Computed properties of BaSr3ZnAu (Pmm2)

BaSr3ZnAu was derived from Sr4IrAu (P4/mmm) by replacing Ir by Co, then replacing Co by Zn, then replacing 25% of the Sr by Ba in an ordered pattern.

Structure relaxed by r2SCAN in a DFT program. Relaxed separately: the hybrid HSE06, PBEsol and the machine-learned potential MACE-MPA-0.

Computing times, on virtual CPUs of a shared AMD EPYC server
Method | k-points | One run
r2SCAN | 7×7×5 | 1.8 min on 1 CPU
PBEsol | 7×7×5 | 54 s on 1 CPU
HSE06 | 6×6×4 | 86 s on 4 CPUs
MACE-MPA-0 | n/a | under 1 s on 1 CPU
One run is the wall time to compute the 6-atom cell from scratch, at fixed geometry with those k-points, plus any analysis of its bands, orbitals and charges, which differs between methods.

A machine-learned potential finds that this structure, once disturbed, distorts and gains at least 34 meV per atom. HSE06 tends to make a metal's bands too wide and its moments too large, so a GGA is often nearer to measurement. The density of states is a broadened average over interpolated bands, and can be 20% or more from the value at the Fermi level itself. A review of the runs doubts the density of states and formation energy from HSE06, as this method may have relaxed the cell to another structure than the given one.

Property | Method and value
Formation energy (eV/atom) | r2SCAN gives −0.258, HSE06 gives −0.201, PBEsol gives −0.215, MACE-MPA-0 gives −0.258
Volume per atom (Å³) | r2SCAN gives 39.40, HSE06 gives 41.49, PBEsol gives 37.69, MACE-MPA-0 gives 40.31
Bulk modulus (GPa) | PBEsol gives 22, MACE-MPA-0 gives 21
Density of states within 0.4 eV of E_F (states/eV per atom) | r2SCAN gives 1.11, HSE06 gives 0.95, PBEsol gives 1.11

It has no band gap in r2SCAN. It has none in HSE06 either. r2SCAN+D4+SOC in a DFT program has no result, as its dispersion term jumps near this geometry.

At 0 K, r2SCAN finds no imaginary vibration at the zone centre, though HSE06 finds a vibration that is very soft or unstable.

The crystal is orthorhombic (Pmm2). Its primitive cell in fractional coordinates:
a, b, c = 5.477, 5.569, 7.75 Å; α, β, γ = 90°, 90°, 90°
Ba 0 0.5 0.2456
Sr 0 0.5 0.7428
Sr 0.5 0 0.2576
Sr 0.5 0 0.7527
Zn 0 0 0.9948
Au 0.5 0.5 0.5065